Tetragonal In2OTe2 from first principles

In2OTe2 was derived from In2STe2 (I41md) by replacing S by O.

HSE06: hybrid DFT (our DFT code), gave the structure
r2SCAN: meta-GGA DFT (our DFT code), relaxed for itself
r2SCAN+D3(BJ): meta-GGA DFT (our DFT code), relaxed for itself

Computing times, on virtual CPUs of a shared Intel Xeon server
Method | k-points | One run
HSE06 (our DFT code) | 5×5×5 | 2.8 min on 8 CPUs
HSE06 (VASP) | 2×2×2 | not given
r2SCAN (our DFT code) | 5×5×5 | 2.8 min on 2 CPUs
r2SCAN+D3(BJ) (our DFT code) | 5×5×5 | 2.1 min on 2 CPUs
HISS (our DFT code) | 3×3×3 | 3 min on 2 CPUs
One run is the wall time to compute the 10-atom cell from scratch, at fixed geometry with those k-points, plus any analysis of its bands, orbitals and charges, which differs between methods. Semilocal runs correct the energies, forces and stresses of HSE06 (VASP) for a coarse k-mesh, and a single run's time leaves them out.

A machine-learned potential finds that this structure, once disturbed, distorts and gains at least 22 meV per atom. Spin-orbit coupling is left out of the properties listed below, though the crystal holds Te.

The crystal is tetragonal (I41md). Its primitive cell in POSCAR format:
In2OTe2
1.0
-3.804 3.804 6.8803
3.804 -3.804 6.8803
3.804 3.804 -6.8803
O In Te
2 4 4
Direct
0.6902 0.6902 0
0.4402 0.9402 0.5
0.2486 0.9928 0.2558
0.7428 0.987 0.2442
0.737 0.9928 0.7442
0.7428 0.4986 0.7558
0.4348 0.1987 0.2361
0.9487 0.2127 0.2639
0.9627 0.1987 0.7639
0.9487 0.6848 0.7361

At 0 K, PBEsol in our DFT code finds it unstable against strain.

Band gap (eV): HSE06 gives 1.18, r2SCAN gives 0.79, r2SCAN+D3(BJ) gives 0.81
Formation energy (eV/atom): HSE06 gives −0.580, r2SCAN gives −0.609, r2SCAN+D3(BJ) gives −0.563
Volume per atom (Å³): HSE06 gives 39.82, r2SCAN gives 39.92, r2SCAN+D3(BJ) gives 39.11
Harmonic-mean electron mass (m_e): r2SCAN gives 0.197, r2SCAN+D3(BJ) gives 0.205

In HSE06 the gap is direct; the valence edge is mainly Te p; the conduction edge is mainly In s, Te p and Te s. Local-orbital PBEsol in the program CP2K disagrees on the band gap, giving 0.37 eV. BEEF-vdW typically makes a semiconductor's gap 0.9 eV too narrow. BEEF-vdW in the program VASP disagrees on the band gap, giving 0.37 eV.